Relaxed structures: Sc3InAlN5

In Sc3InAlN5, every Sc atom was replaced by Ga or Y. Each began in the structure of Sc3InAlN5, and the atoms and the lattice relaxed within its symmetry.

Ga3InAlN5 (Cm), unstable to distortion according to a learned potential, relaxed in r2SCAN (VASP):
{"group": "Cm", "cell": {"a": 9.558, "b": 4.321, "c": 6.767, "beta": 134.89}, "sites": [["Al", "2a", 0.2001, 0, 0.8027], ["Ga", "2a", 0.2968, 0.5, 0.1969], ["Ga", "2a", 0.4031, 0, 0.6027], ["Ga", "2a", 0.4988, 0.5, 0.9963], ["In", "2a", 0.1016, 0.5, 0.4012], ["N", "2a", 0.1057, 0, 0.4131], ["N", "2a", 0.2098, 0.5, 0.8235], ["N", "2a", 0.283, 0, 0.1856], ["N", "2a", 0.4176, 0.5, 0.6033], ["N", "2a", 0.4836, 0, 0.9748]]}

Ga3InAlN5 (Cm), unstable to distortion according to a learned potential, relaxed in PBEsol (VASP):
{"group": "Cm", "cell": {"a": 9.558, "b": 4.319, "c": 6.763, "beta": 134.89}, "sites": [["Al", "2a", 0.2005, 0, 0.803], ["Ga", "2a", 0.2963, 0.5, 0.1967], ["Ga", "2a", 0.4028, 0, 0.6017], ["Ga", "2a", 0.4986, 0.5, 0.9964], ["In", "2a", 0.1016, 0.5, 0.4012], ["N", "2a", 0.1058, 0, 0.4131], ["N", "2a", 0.2103, 0.5, 0.8241], ["N", "2a", 0.283, 0, 0.1861], ["N", "2a", 0.4172, 0.5, 0.6029], ["N", "2a", 0.484, 0, 0.9747]]}

Y3InAlN5 (Cm), unstable to distortion according to a learned potential, relaxed in r2SCAN (VASP):
{"group": "Cm", "cell": {"a": 10.328, "b": 4.774, "c": 7.194, "beta": 131.07}, "sites": [["Al", "2a", 0.3305, 0.5, 0.4386], ["In", "2a", 0.4195, 0, 0.2268], ["N", "2a", 0.063, 0, 0.7516], ["N", "2a", 0.2097, 0.5, 0.5812], ["N", "2a", 0.3007, 0, 0.3892], ["N", "2a", 0.3835, 0.5, 0.2117], ["N", "2a", 0.4805, 0, 0.9826], ["Y", "2a", 0.0072, 0, 0.0145], ["Y", "2a", 0.1026, 0.5, 0.8073], ["Y", "2a", 0.2027, 0, 0.5965]]}

Y3InAlN5 (Cm), unstable to distortion according to a learned potential, relaxed in PBEsol (VASP):
{"group": "Cm", "cell": {"a": 10.289, "b": 4.747, "c": 7.171, "beta": 131.66}, "sites": [["Al", "2a", 0.3251, 0.5, 0.4318], ["In", "2a", 0.4173, 0, 0.2239], ["N", "2a", 0.0642, 0, 0.7524], ["N", "2a", 0.2105, 0.5, 0.5865], ["N", "2a", 0.2999, 0, 0.39], ["N", "2a", 0.3851, 0.5, 0.2109], ["N", "2a", 0.4866, 0, 0.9883], ["Y", "2a", 0.0066, 0, 0.0132], ["Y", "2a", 0.1022, 0.5, 0.8057], ["Y", "2a", 0.2024, 0, 0.5973]]}

Y3InAlN5 (Cm), held on the lattice of Sc3InAlN5, relaxed in r2SCAN (VASP):
{"group": "Cm", "cell": {"a": 9.949, "b": 4.495, "c": 7.003, "beta": 134.69}, "sites": [["Al", "2a", 0.1991, 0, 0.7987], ["In", "2a", 0.0997, 0.5, 0.4026], ["N", "2a", 0.1106, 0, 0.437], ["N", "2a", 0.1991, 0.5, 0.7942], ["N", "2a", 0.2903, 0, 0.1685], ["N", "2a", 0.429, 0.5, 0.6186], ["N", "2a", 0.4786, 0, 0.9896], ["Y", "2a", 0.2983, 0.5, 0.1943], ["Y", "2a", 0.3995, 0, 0.5959], ["Y", "2a", 0.4957, 0.5, 0.0008]]}

Y3InAlN5 (Cm), held on the lattice of Sc3InAlN5, relaxed in PBEsol (VASP):
{"group": "Cm", "cell": {"a": 9.904, "b": 4.468, "c": 6.968, "beta": 134.69}, "sites": [["Al", "2a", 0.1992, 0, 0.7991], ["In", "2a", 0.1002, 0.5, 0.4025], ["N", "2a", 0.1098, 0, 0.4352], ["N", "2a", 0.1997, 0.5, 0.7958], ["N", "2a", 0.2901, 0, 0.1703], ["N", "2a", 0.4296, 0.5, 0.619], ["N", "2a", 0.4785, 0, 0.9874], ["Y", "2a", 0.2979, 0.5, 0.1941], ["Y", "2a", 0.3991, 0, 0.5952], ["Y", "2a", 0.4959, 0.5, 0.0015]]}
